Magnetic moments of Ni3SO6 (R-3)

The starting structure is that of Mn3TeO6 (R-3), with Mn replaced by Ni, and Te replaced by S.

VASP relaxed the atoms and the lattice in PBE+U, with PBE PAW potentials (O, S, Ni_pv), a 520 eV cutoff, Gaussian smearing of 0.05 eV, U = 6.2 eV on Ni d and 4×4×4 k-points along the computed cell's own vectors. r2SCAN was run once at that geometry, with no U, from the same starting spins. The spins are collinear and spin–orbit coupling is left out, so no moment has an orbital part. An atom's moment is the part within a sphere round it, so the atoms' moments needn't add up to the cell's. In a test, such moments on V to Ni lay typically 0.2 to 0.4 μB from measured ordered moments. In a test, a search of spin orders like the one below ended with antiparallel spins for three in four known antiferromagnets, and with parallel ones for seven in eight ferromagnets.

Computing times, on virtual CPUs of a shared server
Method | k-points | Work | Runs | Total CPU time
PBE+U (VASP) | 4×4×4 | 1 cell of 20 atoms, relaxed | 12 | 4.2 h
r2SCAN (VASP) | 4×4×4 | 1 cell of 20 atoms, fixed geometry | 1 | 38 min
A total includes any relaxation, mostly from another method's geometry, and further runs for band edges, spin states, other properties or references, whose cells and meshes can differ.

The PBE+U formation energy is against the pure elements, each relaxed by the same method but with no U on Ni. It includes the fitted corrections of Wang et al. (2021) that the Materials Project uses: −0.687 eV for each O and −2.541 eV for each Ni. In a test on known compounds, such values lay typically 0.05 eV per atom from measured enthalpies, and over 0.18 in one case of ten. It doesn't show whether the crystal is stable against other compounds.

The crystal is trigonal (R-3). Its 20-atom cell in POSCAR format:
Ni3SO6
1.0
4.1126 2.3744 3.2903
-4.1126 2.3744 3.2903
0 -4.7488 3.2903
O S Ni
12 2 6
Direct
0.9541 0.0706 0.2819
0.2819 0.9541 0.0706
0.0706 0.2819 0.9541
0.0459 0.9294 0.7181
0.7181 0.0459 0.9294
0.9294 0.7181 0.0459
0.2192 0.5582 0.4335
0.4335 0.2192 0.5582
0.4418 0.5665 0.7808
0.5665 0.7808 0.4418
0.7808 0.4418 0.5665
0.5582 0.4335 0.2192
0.5 0.5 0.5
0 0 0
0.5776 0.7469 0.06
0.7469 0.06 0.5776
0.94 0.4224 0.2531
0.2531 0.94 0.4224
0.4224 0.2531 0.94
0.06 0.5776 0.7469

Spin moments in μB, in the same order of atoms:
PBE+U: 0.02 −0.04 −0.02 −0.02 0.04 0.02 −0.02 −0.02 −0.03 0.02 0.02 0.03 0.00 0.00 1.77 1.77 1.77 −1.77 −1.77 −1.77
r2SCAN: 0.04 −0.07 −0.03 −0.04 0.07 0.03 −0.04 −0.03 −0.04 0.03 0.04 0.04 0.00 0.00 1.65 1.65 1.65 −1.65 −1.65 −1.65

Property | Method and value
Net spin moment of the 20-atom cell | PBE+U gives 0.00 μB, r2SCAN gives 0.00 μB
Formation energy | PBE+U gives −1.245 eV/atom
Volume | PBE+U gives 9.64 Å³ per atom

In PBE+U the state given has antiparallel spins that cancel, and a gap at the computed k-points. Its spins started with sizes of 1 μB on Ni. The crystal was first relaxed from a start with parallel spins, and two other patterns of signs were then tried at that geometry. The lower lay 9 meV per atom of Ni below the first state, so it was relaxed in its turn and is the one given. The first had parallel spins, with a net moment of 12.00 μB for this cell. So small a difference leaves the true order open. The relaxation kept the symmetry of the atoms and their starting spins. Any distortions of under 0.02 Å were then averaged out.